Crystal record: TiNbNi2Al4 (Pmm2)

TiNbNi2Al4 was derived from TiMoNi2Al4 (Pmm2; itself made from TiMoAl6 by substitution) by replacing Mo by Nb.

Method
The geometry is from r2SCAN (our DFT code, 500 eV cutoff) under symmetry constraints. Values from the hybrid HSE06 (our DFT code), PBEsol (our DFT code) and the machine-learned potential PET-OMat-S follow a separate relaxation.

Computing times, on virtual CPUs of a shared AMD EPYC server
Method | k-points | One run
r2SCAN (our DFT code) | 12×8×4 | 85 s on 1 CPU
r2SCAN (VASP) | 12×8×4 | not given
PBEsol (our DFT code) | 12×8×4 | 54 s on 1 CPU
r2SCAN (our DFT code, second run) | 12×8×4 | 58 s on 1 CPU
HSE06 (our DFT code) | 10×7×3 | 2.5 min on 2 CPUs
PET-OMat-S | n/a | 1.4 s on 1 CPU
One run is the wall time to compute the 8-atom cell from scratch, at fixed geometry with those k-points, plus any analysis of its bands, orbitals and charges, which differs between methods.

The properties listed below are for a state with no moment on Ni. HSE06 tends to make a metal's bands too wide and its moments too large, so a GGA is often nearer to measurement. The density of states is a broadened average over interpolated bands, and can be 20% or more from the value at the Fermi level itself.

Structure
The crystal is orthorhombic (Pmm2). Its primitive cell in POSCAR format:
TiNbNi2Al4
1.0
2.9548 0 0
0 4.3128 0
0 0 8.9946
Al Ti Ni Nb
4 1 2 1
Direct
0.5 0.5 0.9474
0 0.5 0.2285
0.5 0 0.7459
0.5 0 0.2942
0.5 0.5 0.507
0 0 0.5275
0 0.5 0.7285
0 0 0.021

Properties
Property | r2SCAN | HSE06 | PBEsol | PET-OMat-S
Formation energy (eV/atom) | −0.373 | −0.382 | −0.357 | −0.357
Volume per atom (Å³) | 14.33 | 14.29 | 14.21 | 14.60
Bulk modulus (GPa) | n/a | n/a | 143 | 132
Density of states at E_F (states/eV per atom) | 0.60 | 0.37 | 0.70 | n/a
Shear modulus (GPa) | n/a | n/a | 49 | 43
Debye temperature from elasticity (K) | n/a | n/a | 419 | 395
Highest phonon at Γ (cm⁻¹) | n/a | n/a | 386 | 379

It has no band gap in r2SCAN, and the states at the Fermi level are mainly Ti d, Ni d and Nb d. It has none in HSE06 either.

Stability
At 0 K, PBEsol finds no imaginary vibration at the zone centre, though PET-OMat-S finds it unstable, with imaginary vibration in a supercell of 64 atoms (down to 32i cm⁻¹).